Relaxed structures from a DFT study of Er on Ga's site in GaAs (F-43m); neutral

They can include metastable forms, forms that only their symmetry keeps from distorting, and reference structures, such as a clean host or a free molecule. Many lattices were held, and may come from another functional.

A supercell with the defect (32 As, 1 Er and 31 Ga atoms), relaxed in r2SCAN:
64
Lattice="0 11.3437 0 -11.3437 0 0 0 0 11.3437" pbc="T T T"
Ga -8.465 2.87 0.008
Ga -5.672 5.665 0.001
Ga 0 5.663 0.001
Ga -2.878 8.457 0.008
Ga -5.672 11.335 0.001
Er 0.001 11.336 0.001
As -4.253 1.409 1.419
As -1.418 4.245 1.419
As -7.065 4.27 1.425
As -9.926 7.082 1.419
As -4.277 7.058 1.425
As -7.09 9.917 1.419
As -9.795 1.541 1.55
As -1.548 9.787 1.549
Ga -5.668 2.828 2.836
Ga -8.507 5.667 2.837
Ga -2.836 5.661 2.837
Ga -5.675 8.5 2.837
Ga -8.465 0 2.88
Ga -11.336 2.87 2.88
Ga -0.007 8.457 2.879
Ga -2.878 11.328 2.879
As -7.066 1.417 4.279
As -1.418 1.409 4.254
As -4.253 4.246 4.254
As -9.919 4.27 4.279
As -7.09 7.081 4.255
As -1.424 7.059 4.278
As -9.925 9.917 4.254
As -4.278 9.912 4.279
Ga -8.508 2.828 5.676
Ga -2.835 2.828 5.669
Ga -5.672 5.663 5.673
Ga 0 5.665 5.673
Ga -8.507 8.5 5.669
Ga -2.836 8.5 5.676
Ga -5.672 11.337 5.673
Ga 0 11.335 5.673
As -9.926 1.409 7.091
As -4.278 1.417 7.067
As -7.09 4.246 7.091
As -1.424 4.27 7.067
As -9.919 7.058 7.067
As -4.254 7.081 7.091
As -7.066 9.912 7.066
As -1.418 9.917 7.091
Ga -2.879 0 8.466
Ga -5.675 2.828 8.509
Ga -0.008 2.87 8.466
Ga -8.508 5.661 8.509
Ga -2.836 5.667 8.508
Ga -11.336 8.457 8.466
Ga -5.668 8.5 8.508
Ga -8.465 11.328 8.466
As -1.548 1.541 9.796
As -9.795 9.787 9.796
As -7.09 1.409 9.927
As -9.925 4.245 9.926
As -4.278 4.27 9.92
As -7.066 7.058 9.92
As -1.418 7.082 9.927
As -4.253 9.917 9.926
Ga -2.878 2.87 11.337
Ga -8.465 8.457 11.337

A supercell with the defect (108 As, 1 Er and 107 Ga atoms), relaxed in r2SCAN:
216
Lattice="0 17.0155 0 -17.0155 0 0 0 0 17.0155" pbc="T T T"
Ga -11.341 0 0
Ga -5.674 0 0
Er 0 0 0
Ga -8.508 2.839 0
Ga -14.13 2.886 0.009
Ga -5.694 5.695 0.002
Ga 0 5.674 0
Ga -14.177 8.508 0
Ga -8.508 8.508 0
Ga -2.838 8.508 0
Ga -11.321 11.321 0.002
Ga 0 11.342 0
Ga -2.886 14.13 0.009
Ga -8.508 14.177 0
As -9.924 1.418 1.419
As -4.256 1.419 1.419
As -12.724 4.292 1.423
As -7.093 4.257 1.42
As -1.419 4.256 1.419
As -15.597 7.091 1.419
As -9.915 7.1 1.423
As -4.257 7.092 1.42
As -12.759 9.923 1.42
As -7.1 9.915 1.423
As -1.419 9.924 1.419
As -4.292 12.724 1.423
As -15.597 12.759 1.419
As -9.923 12.758 1.42
As -12.76 15.596 1.419
As -7.092 15.597 1.419
As -15.462 1.554 1.554
As -1.554 15.462 1.554
Ga -8.508 0 2.838
Ga -11.336 2.839 2.839
Ga -5.674 2.837 2.836
Ga -14.176 5.68 2.839
Ga -8.506 5.674 2.839
Ga -2.836 5.674 2.836
Ga -11.342 8.509 2.839
Ga -5.673 8.507 2.839
Ga 0 8.508 2.838
Ga -14.179 11.342 2.836
Ga -8.509 11.342 2.839
Ga -2.839 11.336 2.839
Ga -11.341 14.179 2.836
Ga -5.68 14.176 2.839
Ga -14.13 0.009 2.886
Ga -17.006 2.886 2.886
Ga -0.009 14.13 2.886
Ga -2.886 17.007 2.886
As -12.724 1.423 4.292
As -7.093 1.42 4.257
As -1.419 1.419 4.256
As -15.593 4.292 4.292
As -9.923 4.258 4.258
As -4.254 4.254 4.254
As -12.758 7.093 4.258
As -7.09 7.089 4.257
As -1.42 7.092 4.257
As -15.596 9.923 4.257
As -9.926 9.926 4.257
As -4.258 9.922 4.258
As -1.423 12.724 4.292
As -12.762 12.761 4.254
As -7.093 12.757 4.258
As -15.597 15.596 4.256
As -9.923 15.595 4.257
As -4.292 15.592 4.292
Ga -5.694 0.002 5.694
Ga 0 0 5.674
Ga -14.176 2.839 5.68
Ga -8.506 2.84 5.673
Ga -2.836 2.837 5.674
Ga -11.342 5.674 5.673
Ga -5.672 5.672 5.672
Ga -0.002 5.695 5.694
Ga -14.176 8.509 5.673
Ga -8.508 8.508 5.673
Ga -2.839 8.507 5.673
Ga -17.013 11.321 5.694
Ga -11.343 11.344 5.672
Ga -5.673 11.342 5.673
Ga -14.179 14.179 5.674
Ga -8.509 14.176 5.673
Ga -2.839 14.176 5.68
Ga -11.321 17.014 5.694
As -15.597 1.418 7.092
As -9.915 1.423 7.1
As -4.257 1.42 7.093
As -12.758 4.258 7.093
As -7.09 4.257 7.09
As -1.42 4.257 7.093
As -15.592 7.1 7.1
As -9.925 7.091 7.091
As -4.257 7.089 7.09
As -12.759 9.926 7.09
As -7.091 9.925 7.091
As -1.423 9.915 7.1
As -15.596 12.758 7.093
As -9.926 12.759 7.09
As -4.258 12.757 7.093
As -12.759 15.595 7.093
As -7.1 15.592 7.1
As -1.419 15.597 7.092
Ga -14.177 0 8.508
Ga -8.508 0 8.508
Ga -2.838 0 8.508
Ga -11.342 2.84 8.509
Ga -5.673 2.84 8.506
Ga 0 2.839 8.508
Ga -14.176 5.674 8.509
Ga -8.508 5.673 8.508
Ga -2.839 5.674 8.506
Ga -11.342 8.508 8.508
Ga -5.673 8.508 8.508
Ga 0 8.508 8.508
Ga -14.176 11.342 8.506
Ga -8.508 11.343 8.508
Ga -2.839 11.342 8.509
Ga -11.342 14.176 8.506
Ga -5.673 14.176 8.509
Ga 0 14.177 8.508
As -12.759 1.42 9.923
As -7.1 1.423 9.915
As -1.419 1.418 9.924
As -15.596 4.257 9.923
As -9.926 4.257 9.926
As -4.258 4.258 9.923
As -12.759 7.089 9.926
As -7.091 7.091 9.925
As -1.423 7.1 9.915
As -15.592 9.915 9.915
As -9.925 9.925 9.925
As -4.257 9.926 9.926
As -12.758 12.757 9.923
As -7.09 12.759 9.926
As -1.42 12.758 9.923
As -15.597 15.597 9.924
As -9.915 15.592 9.915
As -4.257 15.595 9.923
Ga -11.321 0.002 11.321
Ga 0 0 11.341
Ga -14.179 2.837 11.341
Ga -8.509 2.84 11.342
Ga -2.839 2.839 11.336
Ga -17.013 5.695 11.321
Ga -11.343 5.672 11.343
Ga -5.673 5.674 11.342
Ga -14.176 8.507 11.342
Ga -8.508 8.508 11.342
Ga -2.839 8.509 11.342
Ga -11.342 11.342 11.342
Ga -5.672 11.344 11.343
Ga -0.002 11.321 11.321
Ga -14.176 14.176 11.336
Ga -8.506 14.176 11.342
Ga -2.836 14.179 11.341
Ga -5.694 17.014 11.321
As -4.292 1.423 12.724
As -1.423 4.292 12.724
As -15.593 12.724 12.724
As -12.724 15.592 12.724
As -15.597 1.419 12.76
As -9.923 1.42 12.759
As -12.762 4.254 12.762
As -7.093 4.258 12.758
As -15.596 7.092 12.759
As -9.926 7.089 12.759
As -4.258 7.093 12.758
As -12.758 9.922 12.758
As -7.09 9.926 12.759
As -1.42 9.923 12.759
As -9.923 12.757 12.758
As -4.254 12.761 12.762
As -7.093 15.595 12.759
As -1.419 15.596 12.76
Ga -2.886 0.009 14.13
Ga -0.009 2.886 14.13
Ga -17.006 14.13 14.13
Ga -14.13 17.007 14.13
Ga -8.508 0 14.177
Ga -11.341 2.837 14.179
Ga -5.68 2.839 14.176
Ga -14.179 5.674 14.179
Ga -8.509 5.674 14.176
Ga -2.839 5.68 14.176
Ga -11.342 8.507 14.176
Ga -5.673 8.509 14.176
Ga 0 8.508 14.177
Ga -14.176 11.336 14.176
Ga -8.506 11.342 14.176
Ga -2.836 11.342 14.179
Ga -11.336 14.176 14.176
Ga -5.674 14.179 14.179
As -1.554 1.554 15.462
As -15.462 15.462 15.462
As -12.76 1.419 15.597
As -7.092 1.418 15.597
As -15.597 4.256 15.597
As -9.923 4.257 15.596
As -4.292 4.292 15.593
As -12.759 7.092 15.596
As -7.1 7.1 15.592
As -1.419 7.091 15.597
As -15.597 9.924 15.597
As -9.915 9.915 15.592
As -4.257 9.923 15.596
As -12.724 12.724 15.593
As -7.093 12.758 15.596
As -1.419 12.759 15.597
As -9.924 15.597 15.597
As -4.256 15.596 15.597
Ga -2.886 2.886 17.006
Ga -11.321 5.695 17.013
Ga -5.694 11.321 17.013
Ga -14.13 14.13 17.006

A supercell with the defect (32 As, 1 Er and 31 Ga atoms), relaxed in HSE06 with r2SCAN's correction to the forces for the k-mesh:
64
Lattice="0 11.3332 0 -11.3332 0 0 0 0 11.3332" pbc="T T T"
Ga -5.667 -0.001 0
Ga -8.457 2.876 0.006
Ga -5.667 5.666 0
Ga 0 5.665 0
Ga -2.877 8.456 0.006
Er -0.002 11.331 0.002
As -4.25 1.416 1.416
As -1.417 4.249 1.417
As -7.059 4.274 1.423
As -9.916 7.083 1.416
As -4.273 7.06 1.423
As -7.083 9.916 1.417
As -9.783 1.55 1.549
As -1.551 9.782 1.551
Ga -5.663 2.833 2.833
Ga -8.5 5.669 2.834
Ga -2.834 5.663 2.834
Ga -5.67 8.499 2.834
Ga -8.457 0.006 2.877
Ga -11.327 2.875 2.877
Ga -0.006 8.456 2.876
Ga -2.877 11.326 2.877
As -1.416 1.416 4.25
As -4.249 4.25 4.249
As -7.083 7.083 4.25
As -9.916 9.916 4.249
As -7.059 1.424 4.273
As -9.91 4.274 4.273
As -1.423 7.06 4.273
As -4.273 9.911 4.273
Ga -5.667 0 5.667
Ga 0 -0.001 5.667
Ga -8.5 2.833 5.67
Ga -2.833 2.833 5.663
Ga -5.667 5.666 5.667
Ga -0.001 5.666 5.667
Ga -8.5 8.499 5.664
Ga -2.834 8.499 5.67
As -9.916 1.417 7.083
As -4.273 1.424 7.059
As -7.083 4.25 7.083
As -1.423 4.274 7.059
As -9.91 7.06 7.059
As -4.25 7.083 7.083
As -7.059 9.91 7.059
As -1.417 9.916 7.084
Ga -2.877 0.006 8.458
Ga -5.67 2.833 8.5
Ga -0.006 2.876 8.457
Ga -8.5 5.664 8.5
Ga -2.834 5.669 8.5
Ga -11.327 8.457 8.458
Ga -5.664 8.499 8.5
Ga -8.457 11.326 8.457
As -1.548 1.55 9.783
As -9.783 9.785 9.783
As -7.083 1.417 9.916
As -9.916 4.25 9.916
As -4.273 4.274 9.91
As -7.059 7.06 9.91
As -1.416 7.083 9.916
As -4.249 9.916 9.916
Ga -2.876 2.875 11.327
Ga -8.458 8.457 11.327

A supercell with the defect (32 As, 1 Er and 31 Ga atoms), relaxed in PBEsol with r2SCAN's correction to the forces for the k-mesh:
64
Lattice="0 11.3667 0 -11.3667 0 0 0 0 11.3667" pbc="T T T"
Ga -5.684 0 0
Er 0 0 0
Ga -8.484 2.883 0.006
Ga -5.684 5.683 0
Ga 0 5.683 0
Ga -2.884 8.483 0.006
As -4.261 1.421 1.42
As -7.081 4.286 1.427
As -1.42 4.262 1.42
As -9.946 7.105 1.42
As -4.285 7.081 1.427
As -7.104 9.946 1.42
As -9.819 1.548 1.547
As -1.547 9.82 1.547
Ga -5.68 2.841 2.842
Ga -8.526 5.687 2.842
Ga -2.842 5.679 2.842
Ga -5.687 8.525 2.842
Ga -8.484 0.005 2.884
Ga -11.361 2.883 2.884
Ga -0.006 8.483 2.884
Ga -2.884 11.361 2.884
As -7.081 1.428 4.285
As -1.42 1.421 4.261
As -9.939 4.286 4.285
As -4.262 4.263 4.262
As -7.104 7.105 4.262
As -1.427 7.081 4.285
As -9.946 9.946 4.261
As -4.285 9.939 4.285
Ga -5.684 0 5.684
Ga 0 0 5.684
Ga -8.526 2.841 5.687
Ga -2.842 2.841 5.68
Ga -5.684 5.683 5.684
Ga 0 5.683 5.684
Ga -8.526 8.525 5.68
Ga -2.842 8.525 5.687
As -9.946 1.421 7.104
As -4.285 1.428 7.081
As -7.104 4.263 7.104
As -1.427 4.286 7.081
As -9.939 7.081 7.081
As -4.262 7.105 7.104
As -7.081 9.939 7.081
As -1.42 9.946 7.104
Ga -2.884 0.005 8.484
Ga -5.687 2.841 8.526
Ga -0.006 2.883 8.484
Ga -8.526 5.679 8.526
Ga -2.842 5.687 8.526
Ga -11.361 8.483 8.484
Ga -5.68 8.525 8.526
Ga -8.484 11.361 8.484
As -1.547 1.548 9.819
As -9.819 9.82 9.819
As -7.104 1.421 9.946
As -9.946 4.262 9.946
As -4.285 4.286 9.939
As -7.081 7.081 9.939
As -1.42 7.105 9.946
As -4.261 9.946 9.946
Ga -2.884 2.883 11.361
Ga -8.484 8.483 11.361
